Relaxed structures: Fe

A uniaxial stress strained pure Fe along [11-20]. Positive strain is tensile. The atoms and the rest of the lattice relaxed, so that the only stress is the imposed one.

Fe (P63/mmc), -3% uniaxial strain along [11-20], relaxed in PBE (VASP) (doubtful):
{"group": "Cmcm", "cell": {"a": 2.384, "b": 4.293, "c": 3.907}, "sites": [["Fe", "4c", 0, 0.3352, 0.25]]}
